Ta4Nb2C3 (P3m1)

The starting structure is that of Ta2C (P-3m1), with 1/3 of the Ta replaced by Nb in one ordered arrangement.

The geometry is from r2SCAN (500 eV cutoff) under symmetry constraints. Values from PBEsol follow a separate relaxation.

Computing times, on virtual CPUs of a shared Intel Xeon server
Method | k-points | One run
r2SCAN | 11×11×2 | 86 s on 1 CPU
PBEsol | 11×11×2 | 34 s on 1 CPU
r2SCAN+SOC | 11×11×2 | 4.1 min on 1 CPU
HSE06 | 10×10×2 | 1.8 min on 4 CPUs
HSE12s | 10×10×2 | 98 s on 4 CPUs
One run is the wall time to compute the 9-atom cell from scratch, at fixed geometry with those k-points, plus any analysis of its bands, orbitals and charges, which differs between methods.

The formation energy's elemental references include diamond-cubic C. The resistivity is only the part that phonons cause in a perfect, ordered crystal, by the Boltzmann equation with harmonic phonons and no thermal expansion. In tests, half of 74 compounds measured 1.1 to 2 times r2SCAN's value, or 1.2 to 2.1 times PBEsol's, in part from their defects. A quarter measured more, carbides often several times as much, and a few about a third less than was computed. Spin-orbit coupling is left out, and can matter with Ta: in tests with Ta, W, Re, Ir and Pt, leaving it out put the resistivity 4 to 36% low. The mean over directions is the inverse of the mean conductivity, and is near a polycrystal's value.

Property | Method and value
Formation energy (eV/atom) | r2SCAN gives −0.695, PBEsol gives −0.629
Volume per atom (Å³) | r2SCAN gives 13.91, PBEsol gives 13.68
Resistivity from phonons at 300 K (mean over directions), in μΩ cm | r2SCAN gives 17.3, PBEsol gives 19.1
Bulk modulus (GPa) | PBEsol gives 260

It has no band gap in r2SCAN, and the states at the Fermi level are mainly Ta d and Nb d. It has none in HSE06 or HSE12s either.

At 0 K, r2SCAN finds no imaginary vibration in a supercell of 450 atoms.

The crystal is trigonal (P3m1). Its primitive cell in extended XYZ format, in Å:
9
Lattice="3.1183 0 0 -1.5592 2.7005 0 0 0 14.8619" pbc="T T T"
C 0 1.8 14.852
C 0 1.8 4.965
C 0 1.8 9.927
Nb 0 0 3.698
Nb 0 0 8.661
Ta 1.559 0.9 1.24
Ta 1.559 0.9 6.201
Ta 1.559 0.9 11.163
Ta 0 0 13.601